Trigonal Sr3PdVO6 from first principles

The starting structure is that of Sr3NiRhO6 (R-3c), with Ni replaced by V, and Rh replaced by Pd.

Method
VASP relaxed the atoms and the lattice in PBE+U, with PBE PAW potentials (O, V_pv, Sr_sv, Pd), a 520 eV cutoff, Gaussian smearing of 0.05 eV, U = 3.25 eV on V d and 4×4×4 k-points along the computed cell's own vectors. r2SCAN was run once at that geometry, with no U, from the same starting spins. The spins are collinear and spin–orbit coupling is left out, so no moment has an orbital part. An atom's moment is the part within a sphere round it, so the atoms' moments needn't add up to the cell's. In a test, such moments on V to Ni lay typically 0.2 to 0.4 μB from measured ordered moments. In a test, a search of spin orders like the one below ended with antiparallel spins for three in four known antiferromagnets, and with parallel ones for seven in eight ferromagnets.

Computing times, on virtual CPUs of a shared Intel Xeon server
Method | k-points | Work | Runs | Total CPU time
PBE+U (VASP) | 4×4×4 | 1 cell of 22 atoms, relaxed | 11 | 3 h
r2SCAN (VASP) | 4×4×4 | 1 cell of 22 atoms, fixed geometry | 1 | 44 min
A total includes any relaxation, mostly from another method's geometry, and further runs for band edges, spin states, other properties or references, whose cells and meshes can differ.

A machine-learned potential finds that the relaxed structure, once disturbed, distorts and gains about 5 meV per atom or more. The PBE+U formation energy is against the pure elements, each relaxed by the same method but with no U on V. It includes the fitted corrections of Wang et al. (2021) that the Materials Project uses: −0.687 eV for each O and −1.700 eV for each V. In a test on known compounds, such values lay typically 0.05 eV per atom from measured enthalpies, and over 0.18 in one case of ten. It doesn't show whether the crystal is stable against other compounds.

Structure
The crystal is trigonal (R-3c). Its 22-atom cell in fractional coordinates:
a, b, c = 6.759, 6.759, 6.759 Å; α, β, γ = 91.7°, 91.7°, 91.7°
O 0.789 0.4651 0.5866
O 0.5866 0.789 0.4651
O 0.4651 0.5866 0.789
O 0.0349 0.711 0.9134
O 0.9134 0.0349 0.711
O 0.711 0.9134 0.0349
O 0.211 0.5349 0.4134
O 0.4134 0.211 0.5349
O 0.5349 0.4134 0.211
O 0.9651 0.289 0.0866
O 0.0866 0.9651 0.289
O 0.289 0.0866 0.9651
V 0.75 0.75 0.75
V 0.25 0.25 0.25
Sr 0.1157 0.3843 0.75
Sr 0.75 0.1157 0.3843
Sr 0.3843 0.75 0.1157
Sr 0.8843 0.6157 0.25
Sr 0.25 0.8843 0.6157
Sr 0.6157 0.25 0.8843
Pd 0.5 0.5 0.5
Pd 0 0 0

Spin moments in μB, in the same order of atoms:
PBE+U: 0.00 0.00 0.00 0.00 0.00 0.00 0.00 0.00 0.00 0.00 0.00 0.00 2.52 −2.51 0.00 0.00 0.00 0.00 0.00 0.00 0.00 0.00
r2SCAN: 0.00 0.00 0.00 0.00 0.00 0.00 0.00 0.00 0.00 0.00 0.00 0.00 2.35 −2.34 0.00 0.00 0.00 0.00 0.00 0.00 0.00 0.00

Results
Property | Method and value
Net spin moment of the 22-atom cell | PBE+U gives 0.00 μB, r2SCAN gives 0.00 μB
Formation energy | PBE+U gives −2.434 eV/atom
Volume | PBE+U gives 14.02 Å³ per atom

In PBE+U the state given has antiparallel spins that cancel, and a gap at the computed k-points. Its spins started with sizes of 3 μB on V. The crystal was first relaxed from a start with parallel spins, and one other pattern of signs was then tried at that geometry. That lay 1 meV per atom of V below the first state, so it was relaxed in its turn and is the one given. The first had parallel spins, with a net moment of 6.00 μB for this cell. So small a difference leaves the true order open. The relaxation kept the symmetry of the atoms and their starting spins. Any distortions of under 0.02 Å were then averaged out.